Relaxed structures: VNiSi

The amount of Fe in VNiSi was varied, by putting it in place of one Ni atom in cells of 24 and 12 atoms. In each cell the atoms and the lattice relaxed.

Fe substituting for Ni in VNiSi (F-43m), 12.5% Fe, spin-polarized, relaxed in PBEsol (VASP):
{"group": "F-43m", "cell": {"a": 10.822}, "sites": [["Fe", "4a", 0, 0, 0], ["Ni", "4b", 0, 0, 0.5], ["Ni", "24g", 0.0015, 0.25, 0.75], ["Si", "16e", 0.1256, 0.1256, 0.6256], ["Si", "16e", 0.1258, 0.1258, 0.1258], ["V", "16e", 0.1213, 0.1213, 0.8787], ["V", "16e", 0.125, 0.125, 0.375]]}

Fe substituting for Ni in VNiSi (F-43m), 25% Fe, spin-polarized, relaxed in PBEsol (VASP):
{"group": "P-43m", "cell": {"a": 5.401}, "sites": [["Fe", "1a", 0, 0, 0], ["Ni", "3c", 0, 0.5, 0.5], ["Si", "4e", 0.2518, 0.2518, 0.2518], ["V", "4e", 0.2434, 0.2434, 0.7566]]}
